Magnetic moments of NdMn4Cu3O12 (Im-3)

The starting structure is Materials Project mp-1209905.

Method
VASP relaxed the atoms and the lattice in PBE+U, with PBE PAW potentials (O, Mn_pv, Cu, Nd_3), a 520 eV cutoff, Gaussian smearing of 0.05 eV, U = 3.9 eV on Mn d and 4×4×4 k-points along the computed cell's own vectors. r2SCAN was run once at that geometry, with no U, from the same starting spins. The spins are collinear and spin–orbit coupling is left out, so no moment has an orbital part. An atom's moment is the part within a sphere round it, so the atoms' moments needn't add up to the cell's. In a test, such moments on V to Ni lay typically 0.2 to 0.4 μB from measured ordered moments. In a test, a search of spin orders like the one below ended with antiparallel spins for three in four known antiferromagnets, and with parallel ones for seven in eight ferromagnets.

Computing times, on virtual CPUs of a shared server
Method | k-points | Work | Runs | Total CPU time
PBE+U (VASP) | 4×4×4 | 1 cell of 20 atoms, relaxed | 5 | 91 min
r2SCAN (VASP) | 4×4×4 | 1 cell of 20 atoms, fixed geometry | 1 | 14 min
A total includes any relaxation, mostly from another method's geometry, and further runs for band edges, spin states, other properties or references, whose cells and meshes can differ.

The 4f electrons of Nd are frozen in the core, as in Nd³⁺, so no computed moment includes theirs. By Hund's rules the free ion has 3.27 μB, from spin and orbit together, and a crystal's field can lower that. In a metal, r2SCAN tends to overstate moments. The PBE+U formation energy is against the pure elements, each relaxed by the same method but with no U on Mn. It includes the fitted corrections of Wang et al. (2021) that the Materials Project uses: −0.687 eV for each O and −1.668 eV for each Mn. In a test on known compounds, such values lay typically 0.05 eV per atom from measured enthalpies, and over 0.18 in one case of ten. It doesn't show whether the crystal is stable against other compounds.

Structure
The crystal is cubic, Im-3 (No. 204), with a = 7.457 Å. These and the sites are of the conventional cell, and the computed one has 20 atoms.

Element | Site | Position | Spin moment in PBE+U, without the 4f electrons of Nd (μB) | Spin moment in r2SCAN, without the 4f electrons of Nd (μB)
O | 24g | 0, 0.3059, 0.1709 | −0.04 | 0.04
Mn | 8c | 1/4, 1/4, 1/4 | 3.78 | 3.38
Cu | 6b | 0, 0, 1/2 | 0.29 | 0.54
Nd | 2a | 0, 0, 0 | 0.00 | 0.00

Results
Property | Method and value
Net spin moment of the 20-atom cell, without the 4f electrons of Nd | PBE+U gives 15.94 μB, r2SCAN gives 16.00 μB
Formation energy | PBE+U gives −1.842 eV/atom
Volume | PBE+U gives 10.37 Å³ per atom

In PBE+U the state given has parallel spins, and no gap or one of under 0.1 eV. Its spins started with sizes of 5 μB on Mn and 1 μB on Cu. The crystal was first relaxed from a start with parallel spins, and two other patterns of signs were then tried at that geometry. The first state is the one given. The nearest other had antiparallel spins that don't cancel, with a net moment of 5.53 μB for this cell, and lay 111 meV per atom of Mn above it. An order that wasn't tried may lie lower. The relaxation kept the symmetry of the atoms and their starting spins. Any distortions of under 0.02 Å were then averaged out.